Relaxed structures: TiRuGe

The outermost plane of Ti on both faces of a (001) film of TiRuGe was replaced by Si, Ta or W. The film has 12 atoms in its cell. They relaxed, at the in-plane lattice that an earlier step gave it.

A (001) film of TiRuGe, about 12 Å thick (on the ordered crystal's own axes), relaxed in PBEsol (GPAW):
12
Lattice="3.9439 0 0 0 3.9439 0 0 0 22.5555" pbc="T T F"
Ge 0 1.972 6.549
Ti 1.972 0 6.576
Ru 0 0 8.214
Ru 1.972 1.972 8.214
Ge 1.972 0 9.852
Ti 0 1.972 10.014
Ti 1.972 0 12.541
Ge 0 1.972 12.704
Ru 0 0 14.342
Ru 1.972 1.972 14.342
Ge 1.972 0 16.006
Ti 0 1.972 15.98

A (001) film of TiRuGe, about 12 Å thick (on the ordered crystal's own axes), with Si for the outermost Ti, relaxed in PBEsol (GPAW):
12
Lattice="3.9439 0 0 0 3.9439 0 0 0 22.4329" pbc="T T F"
Ge 0 1.972 6.165
Si 1.972 0 6.784
Ru 0 0 8.201
Ru 1.972 1.972 8.201
Ge 1.972 0 9.839
Ti 0 1.972 9.87
Ti 1.972 0 12.563
Ge 0 1.972 12.594
Ru 0 0 14.232
Ru 1.972 1.972 14.232
Si 0 1.972 15.648
Ge 1.972 0 16.268

A (001) film of TiRuGe, about 12 Å thick (on the ordered crystal's own axes), with Ta for the outermost Ti, relaxed in PBEsol (GPAW):
12
Lattice="3.9439 0 0 0 3.9439 0 0 0 22.4329" pbc="T T F"
Ge 0 1.972 6.358
Ta 1.972 0 6.452
Ru 0 0 8.109
Ru 1.972 1.972 8.109
Ge 1.972 0 9.843
Ti 0 1.972 9.968
Ti 1.972 0 12.465
Ge 0 1.972 12.59
Ru 0 0 14.324
Ru 1.972 1.972 14.324
Ta 0 1.972 15.981
Ge 1.972 0 16.075

A (001) film of TiRuGe, about 12 Å thick (on the ordered crystal's own axes), with W for the outermost Ti, relaxed in PBEsol (GPAW):
12
Lattice="3.9439 0 0 0 3.9439 0 0 0 22.4329" pbc="T T F"
Ge 0 1.972 6.22
W 1.972 0 6.491
Ru 0 0 8.068
Ru 1.972 1.972 8.068
Ge 1.972 0 9.86
Ti 0 1.972 9.961
Ti 1.972 0 12.472
Ge 0 1.972 12.573
Ru 0 0 14.365
Ru 1.972 1.972 14.365
W 0 1.972 15.942
Ge 1.972 0 16.212
